Relaxed structures: TiVMo2N4

Shear strain was applied to TiVMo2N4 between [11-20] and [0001]. The strain is the decrease of the right angle between them, in hundredths of a radian. Only the atoms relaxed in the strained cells.

TiVMo2N4 (P-6m2), relaxed in PBEsol (VASP):
{"group": "P-6m2", "cell": {"a": 2.818, "c": 21.887}, "sites": [["Mo", "1e", "2/3", "1/3", 0], ["Mo", "1f", "2/3", "1/3", 0.5], ["Mo", "2i", "2/3", "1/3", 0.2468], ["N", "2h", "1/3", "2/3", 0.064], ["N", "2h", "1/3", "2/3", 0.1827], ["N", "2h", "1/3", "2/3", 0.3089], ["N", "2h", "1/3", "2/3", 0.4377], ["Ti", "2i", "2/3", "1/3", 0.3734], ["V", "2i", "2/3", "1/3", 0.1232]]}

TiVMo2N4 (P-6m2), +0.75% shear strain between [11-20] and [0001], relaxed in PBEsol (VASP):
{"group": "C2", "cell": {"a": 2.818, "b": 4.881, "c": 21.888, "beta": 90.43}, "sites": [["Mo", "2a", 0, 0.6667, 0], ["Mo", "2b", 0, 0.6667, 0.5], ["Mo", "4c", 0.0015, 0.6667, 0.2532], ["N", "4c", 0.0003, 0.3334, 0.436], ["N", "4c", 0.0004, 0.3333, 0.1911], ["N", "4c", 0.0013, 0.3333, 0.0623], ["N", "4c", 0.0018, 0.3333, 0.3173], ["Ti", "4c", 0.0007, 0.6666, 0.1266], ["V", "4c", 0.001, 0.6667, 0.3768]]}

TiVMo2N4 (P-6m2), +1.5% shear strain between [11-20] and [0001], relaxed in PBEsol (VASP):
{"group": "C2", "cell": {"a": 2.818, "b": 4.881, "c": 21.888, "beta": 90.86}, "sites": [["Mo", "2a", 0, 0.6666, 0], ["Mo", "2b", 0, 0.6666, 0.5], ["Mo", "4c", 0.0031, 0.6666, 0.2532], ["N", "4c", 0.0006, 0.3334, 0.436], ["N", "4c", 0.0009, 0.3333, 0.1911], ["N", "4c", 0.0027, 0.3334, 0.0623], ["N", "4c", 0.0037, 0.3334, 0.3173], ["Ti", "4c", 0.0016, 0.6666, 0.1266], ["V", "4c", 0.002, 0.6666, 0.3768]]}

TiVMo2N4 (P-6m2), +2.25% shear strain between [11-20] and [0001], relaxed in PBEsol (VASP):
{"group": "C2", "cell": {"a": 2.818, "b": 4.881, "c": 21.889, "beta": 91.29}, "sites": [["Mo", "2a", 0, 0.6666, 0], ["Mo", "2b", 0, 0.6666, 0.5], ["Mo", "4c", 0.0043, 0.6666, 0.2532], ["N", "4c", 0.0008, 0.3335, 0.436], ["N", "4c", 0.0011, 0.3334, 0.1911], ["N", "4c", 0.0039, 0.3334, 0.0623], ["N", "4c", 0.0052, 0.3335, 0.3172], ["Ti", "4c", 0.0021, 0.6665, 0.1266], ["V", "4c", 0.0028, 0.6666, 0.3768]]}
